Relaxed structures: Sc3FeSn

In Sc3FeSn, every Sc atom was replaced by Y, Ce or Nd. Each began in the structure of Sc3FeSn, and the atoms and the lattice relaxed within its symmetry.

Sc3FeSn (Pm-3m), unstable to distortion according to a learned potential, relaxed in PBEsol (VASP):
{"group": "Pm-3m", "cell": {"a": 4.73}, "sites": [["Fe", "1a", 0, 0, 0], ["Sc", "3d", 0, 0, 0.5], ["Sn", "1b", 0.5, 0.5, 0.5]]}

Sc3FeSn (Pm-3m), unstable to distortion according to a learned potential, relaxed in BLYP (SIESTA):
{"group": "Pm-3m", "cell": {"a": 4.863}, "sites": [["Fe", "1a", 0, 0, 0], ["Sc", "3d", 0, 0, 0.5], ["Sn", "1b", 0.5, 0.5, 0.5]]}

Y3FeSn (Pm-3m), unstable to distortion according to a learned potential, relaxed in r2SCAN (VASP):
{"group": "Pm-3m", "cell": {"a": 5.092}, "sites": [["Fe", "1a", 0, 0, 0], ["Sn", "1b", 0.5, 0.5, 0.5], ["Y", "3d", 0, 0, 0.5]]}

Y3FeSn (Pm-3m), unstable to distortion according to a learned potential, relaxed in BLYP (SIESTA):
{"group": "Pm-3m", "cell": {"a": 5.194}, "sites": [["Fe", "1a", 0, 0, 0], ["Sn", "1b", 0.5, 0.5, 0.5], ["Y", "3d", 0, 0, 0.5]]}

Nd3FeSn (Pm-3m), spin-polarized, unstable to distortion according to a learned potential, relaxed in r2SCAN (VASP) (doubtful):
{"group": "Pm-3m", "cell": {"a": 5.137}, "sites": [["Fe", "1a", 0, 0, 0], ["Nd", "3d", 0, 0, 0.5], ["Sn", "1b", 0.5, 0.5, 0.5]]}

Nd3FeSn (Pm-3m), held on the lattice of Sc3FeSn, spin-polarized, relaxed in PBEsol (VASP):
{"group": "Pm-3m", "cell": {"a": 4.73}, "sites": [["Fe", "1a", 0, 0, 0], ["Nd", "3d", 0, 0, 0.5], ["Sn", "1b", 0.5, 0.5, 0.5]]}
